Relaxed structures: WCu5

In WCu5, every W atom was replaced by Nb, Mo or Ta. Each began in the structure of WCu5, and the atoms and the lattice relaxed within its symmetry.

NbCu5 (P6322), relaxed in PBE (Quantum ESPRESSO):
{"group": "P6_322", "cell": {"a": 4.559, "c": 8.717}, "sites": [["Cu", "2b", 0, 0, 0.25], ["Cu", "2d", "1/3", "2/3", 0.75], ["Cu", "6g", 0, 0.3231, 0.5], ["Nb", "2c", "1/3", "2/3", 0.25]]}

MoCu5 (P6322), relaxed in PBE (Quantum ESPRESSO):
{"group": "P6_322", "cell": {"a": 4.507, "c": 8.634}, "sites": [["Cu", "2b", 0, 0, 0.25], ["Cu", "2d", "1/3", "2/3", 0.75], ["Cu", "6g", 0, 0.3296, 0.5], ["Mo", "2c", "1/3", "2/3", 0.25]]}

TaCu5 (P6322), relaxed in PBE (Quantum ESPRESSO):
{"group": "P6_322", "cell": {"a": 4.549, "c": 8.711}, "sites": [["Cu", "2b", 0, 0, 0.25], ["Cu", "2d", "1/3", "2/3", 0.75], ["Cu", "6g", 0, 0.3238, 0.5], ["Ta", "2c", "1/3", "2/3", 0.25]]}
